Relaxed structures: NiSbSn

Biaxial strain was applied to NiSbSn in the (0001) plane. Positive strain is tensile. Indices refer to the conventional cell of the ordered crystal (R-3m). The atoms and the rest of the lattice relaxed, so that the only stress is the imposed one.

NiSbSn (R-3m), -0.5% biaxial strain in the (0001) plane, relaxed in r2SCAN (VASP):
{"group": "R-3m", "cell": {"a": 4.499, "c": 21.367}, "sites": [["Ni", "6c", 0, 0, 0.2507], ["Sb", "6c", 0, 0, 0.378], ["Sn", "6c", 0, 0, 0.1257]]}

NiSbSn (R-3m), -0.5% biaxial strain in the (0001) plane, relaxed in PBEsol (VASP):
{"group": "R-3m", "cell": {"a": 4.467, "c": 21.288}, "sites": [["Ni", "6c", 0, 0, 0.2508], ["Sb", "6c", 0, 0, 0.3776], ["Sn", "6c", 0, 0, 0.1257]]}

NiSbSn (R-3m), -1% biaxial strain in the (0001) plane, relaxed in r2SCAN (VASP):
{"group": "R-3m", "cell": {"a": 4.477, "c": 21.569}, "sites": [["Ni", "6c", 0, 0, 0.2503], ["Sb", "6c", 0, 0, 0.3777], ["Sn", "6c", 0, 0, 0.1261]]}

NiSbSn (R-3m), -1% biaxial strain in the (0001) plane, relaxed in PBEsol (VASP):
{"group": "R-3m", "cell": {"a": 4.444, "c": 21.485}, "sites": [["Ni", "6c", 0, 0, 0.2506], ["Sb", "6c", 0, 0, 0.3773], ["Sn", "6c", 0, 0, 0.1262]]}

NiSbSn (R-3m), -1.5% biaxial strain in the (0001) plane, relaxed in r2SCAN (VASP):
{"group": "R-3m", "cell": {"a": 4.454, "c": 21.78}, "sites": [["Ni", "6c", 0, 0, 0.2499], ["Sb", "6c", 0, 0, 0.3775], ["Sn", "6c", 0, 0, 0.1265]]}

NiSbSn (R-3m), -1.5% biaxial strain in the (0001) plane, relaxed in PBEsol (VASP):
{"group": "R-3m", "cell": {"a": 4.422, "c": 21.69}, "sites": [["Ni", "6c", 0, 0, 0.2503], ["Sb", "6c", 0, 0, 0.377], ["Sn", "6c", 0, 0, 0.1266]]}

NiSbSn (R-3m), -1.5% biaxial strain in the (0001) plane, other dimensions held, relaxed in r2SCAN (VASP):
{"group": "R-3m", "cell": {"a": 4.454, "c": 21.174}, "sites": [["Ni", "6c", 0, 0, 0.2506], ["Sb", "6c", 0, 0, 0.378], ["Sn", "6c", 0, 0, 0.1257]]}

NiSbSn (R-3m), -1.5% biaxial strain in the (0001) plane, other dimensions held, relaxed in PBEsol (VASP):
{"group": "R-3m", "cell": {"a": 4.422, "c": 21.099}, "sites": [["Ni", "6c", 0, 0, 0.2507], ["Sb", "6c", 0, 0, 0.3776], ["Sn", "6c", 0, 0, 0.1257]]}
